Relaxed structures: Ta3W2Mo3

In Ta3W2Mo3, one Ta atom in 12 was replaced by Sc or Nb. All runs used one cell of 32 atoms, in which the atoms and the lattice relaxed.

Ta3W2Mo3 (R-3m), relaxed in r2SCAN+rVV10+SOC:
{"group": "R-3m", "cell": {"a": 9.049, "c": 5.519}, "sites": [["Mo", "9d", 0, 0.5, 0.5], ["Ta", "9e", 0, 0.5, 0], ["W", "3a", 0, 0, 0], ["W", "3b", 0, 0, 0.5]]}

Ta3W2Mo3 (R-3m), relaxed in HSE06:
{"group": "R-3m", "cell": {"a": 9.057, "c": 5.511}, "sites": [["Mo", "9d", 0, 0.5, 0.5], ["Ta", "9e", 0, 0.5, 0], ["W", "3a", 0, 0, 0], ["W", "3b", 0, 0, 0.5]]}

Sc substituting for Ta in Ta3W2Mo3 (R-3m), 1 in 12, relaxed in r2SCAN:
{"group": "C2/m", "cell": {"a": 15.665, "b": 9.072, "c": 9.057, "beta": 125.06}, "sites": [["Mo", "4i", 0.1244, 0.5, 0.375], ["Mo", "4i", 0.1264, 0, 0.8739], ["Mo", "8j", 0.1246, 0.2508, 0.6247], ["Mo", "8j", 0.1264, 0.2524, 0.1264], ["Sc", "2a", 0, 0, 0], ["Ta", "2d", 0, 0.5, 0.5], ["Ta", "4e", 0.25, 0.25, 0], ["Ta", "4f", 0.25, 0.25, 0.5], ["Ta", "4i", 0.2499, 0.5, 0.2496], ["Ta", "8j", 0.0001, 0.2496, 0.2498], ["W", "2b", 0, 0.5, 0], ["W", "2c", 0, 0, 0.5], ["W", "4i", 0.1246, 0.5, 0.874], ["W", "4i", 0.1266, 0, 0.3797], ["W", "4i", 0.2496, 0, 0.2497]]}

Sc substituting for Ta in Ta3W2Mo3 (R-3m), 1 in 12, relaxed in PBEsol:
{"group": "C2/m", "cell": {"a": 15.578, "b": 9.013, "c": 9.002, "beta": 125.1}, "sites": [["Mo", "4i", 0.1245, 0.5, 0.375], ["Mo", "4i", 0.1262, 0, 0.8741], ["Mo", "8j", 0.1246, 0.2506, 0.6247], ["Mo", "8j", 0.1263, 0.2521, 0.1263], ["Sc", "2a", 0, 0, 0], ["Ta", "2d", 0, 0.5, 0.5], ["Ta", "4e", 0.25, 0.25, 0], ["Ta", "4f", 0.25, 0.25, 0.5], ["Ta", "4i", 0.2499, 0.5, 0.2497], ["Ta", "8j", 0, 0.2496, 0.2497], ["W", "2b", 0, 0.5, 0], ["W", "2c", 0, 0, 0.5], ["W", "4i", 0.1247, 0.5, 0.8742], ["W", "4i", 0.1264, 0, 0.379], ["W", "4i", 0.2496, 0, 0.2497]]}

Sc substituting for Ta in Ta3W2Mo3 (R-3m), 1 in 12, relaxed in r2SCAN+rVV10+SOC:
{"group": "C2/m", "cell": {"a": 15.625, "b": 9.052, "c": 9.034, "beta": 125.03}, "sites": [["Mo", "4i", 0.1245, 0.5, 0.3751], ["Mo", "4i", 0.1264, 0, 0.8738], ["Mo", "8j", 0.1246, 0.2508, 0.6246], ["Mo", "8j", 0.1264, 0.2525, 0.1264], ["Sc", "2a", 0, 0, 0], ["Ta", "2d", 0, 0.5, 0.5], ["Ta", "4e", 0.25, 0.25, 0], ["Ta", "4f", 0.25, 0.25, 0.5], ["Ta", "4i", 0.2499, 0.5, 0.2497], ["Ta", "8j", 0.0001, 0.2496, 0.2498], ["W", "2b", 0, 0.5, 0], ["W", "2c", 0, 0, 0.5], ["W", "4i", 0.1246, 0.5, 0.8739], ["W", "4i", 0.1266, 0, 0.3796], ["W", "4i", 0.2496, 0, 0.2497]]}

Sc substituting for Ta in Ta3W2Mo3 (R-3m), 1 in 12, relaxed in HSE06:
{"group": "C2/m", "cell": {"a": 15.611, "b": 9.058, "c": 9.035, "beta": 124.96}, "sites": [["Mo", "4i", 0.1244, 0.5, 0.375], ["Mo", "4i", 0.1266, 0, 0.8738], ["Mo", "8j", 0.1245, 0.2509, 0.6245], ["Mo", "8j", 0.1266, 0.2528, 0.1266], ["Sc", "2a", 0, 0, 0], ["Ta", "2d", 0, 0.5, 0.5], ["Ta", "4e", 0.25, 0.25, 0], ["Ta", "4f", 0.25, 0.25, 0.5], ["Ta", "4i", 0.2499, 0.5, 0.2496], ["Ta", "8j", 0.0001, 0.2494, 0.2496], ["W", "2b", 0, 0.5, 0], ["W", "2c", 0, 0, 0.5], ["W", "4i", 0.1245, 0.5, 0.8738], ["W", "4i", 0.1268, 0, 0.3801], ["W", "4i", 0.2493, 0, 0.2494]]}

Nb substituting for Ta in Ta3W2Mo3 (R-3m), 1 in 12, relaxed in r2SCAN:
{"group": "C2/m", "cell": {"a": 15.662, "b": 9.069, "c": 9.048, "beta": 125.11}, "sites": [["Mo", "4i", 0.1249, 0, 0.8751], ["Mo", "4i", 0.1251, 0.5, 0.3749], ["Mo", "8j", 0.1249, 0.2498, 0.1249], ["Mo", "8j", 0.125, 0.2499, 0.625], ["Nb", "2a", 0, 0, 0], ["Ta", "2d", 0, 0.5, 0.5], ["Ta", "4e", 0.25, 0.25, 0], ["Ta", "4f", 0.25, 0.25, 0.5], ["Ta", "4i", 0.25, 0.5, 0.25], ["Ta", "8j", 0, 0.2504, 0.2504], ["W", "2b", 0, 0.5, 0], ["W", "2c", 0, 0, 0.5], ["W", "4i", 0.1249, 0, 0.3747], ["W", "4i", 0.125, 0.5, 0.8752], ["W", "4i", 0.2496, 0.5, 0.7495]]}

Nb substituting for Ta in Ta3W2Mo3 (R-3m), 1 in 12, relaxed in PBEsol:
{"group": "C2/m", "cell": {"a": 15.58, "b": 9.012, "c": 8.998, "beta": 125.17}, "sites": [["Mo", "4i", 0.1249, 0, 0.8751], ["Mo", "4i", 0.1251, 0.5, 0.3749], ["Mo", "8j", 0.1249, 0.2497, 0.1249], ["Mo", "8j", 0.125, 0.2499, 0.625], ["Nb", "2a", 0, 0, 0], ["Ta", "2d", 0, 0.5, 0.5], ["Ta", "4e", 0.25, 0.25, 0], ["Ta", "4f", 0.25, 0.25, 0.5], ["Ta", "4i", 0.25, 0, 0.75], ["Ta", "8j", 0, 0.2503, 0.2503], ["W", "2b", 0, 0.5, 0], ["W", "2c", 0, 0, 0.5], ["W", "4i", 0.1249, 0, 0.3746], ["W", "4i", 0.1251, 0.5, 0.8752], ["W", "4i", 0.2497, 0.5, 0.7496]]}

Nb substituting for Ta in Ta3W2Mo3 (R-3m), 1 in 12, relaxed in r2SCAN+rVV10+SOC:
{"group": "C2/m", "cell": {"a": 15.621, "b": 9.049, "c": 9.024, "beta": 125.09}, "sites": [["Mo", "4i", 0.1249, 0, 0.8751], ["Mo", "4i", 0.1251, 0.5, 0.375], ["Mo", "8j", 0.1249, 0.2498, 0.1249], ["Mo", "8j", 0.1251, 0.2499, 0.625], ["Nb", "2a", 0, 0, 0], ["Ta", "2d", 0, 0.5, 0.5], ["Ta", "4e", 0.25, 0.25, 0], ["Ta", "4f", 0.25, 0.25, 0.5], ["Ta", "4i", 0.25, 0, 0.75], ["Ta", "8j", 0, 0.2505, 0.2505], ["W", "2b", 0, 0.5, 0], ["W", "2c", 0, 0, 0.5], ["W", "4i", 0.1249, 0, 0.3747], ["W", "4i", 0.1251, 0.5, 0.8752], ["W", "4i", 0.2495, 0.5, 0.7495]]}

Nb substituting for Ta in Ta3W2Mo3 (R-3m), 1 in 12, relaxed in HSE06:
{"group": "C2/m", "cell": {"a": 15.602, "b": 9.055, "c": 9.018, "beta": 125.0}, "sites": [["Mo", "4i", 0.1248, 0, 0.8752], ["Mo", "4i", 0.1251, 0.5, 0.3749], ["Mo", "8j", 0.1248, 0.2496, 0.1248], ["Mo", "8j", 0.1251, 0.2498, 0.625], ["Nb", "2a", 0, 0, 0], ["Ta", "2d", 0, 0.5, 0.5], ["Ta", "4e", 0.25, 0.25, 0], ["Ta", "4f", 0.25, 0.25, 0.5], ["Ta", "4i", 0.25, 0, 0.75], ["Ta", "8j", 0, 0.2504, 0.2504], ["W", "2b", 0, 0.5, 0], ["W", "2c", 0, 0, 0.5], ["W", "4i", 0.1248, 0, 0.3744], ["W", "4i", 0.1251, 0.5, 0.8752], ["W", "4i", 0.2496, 0.5, 0.7496]]}
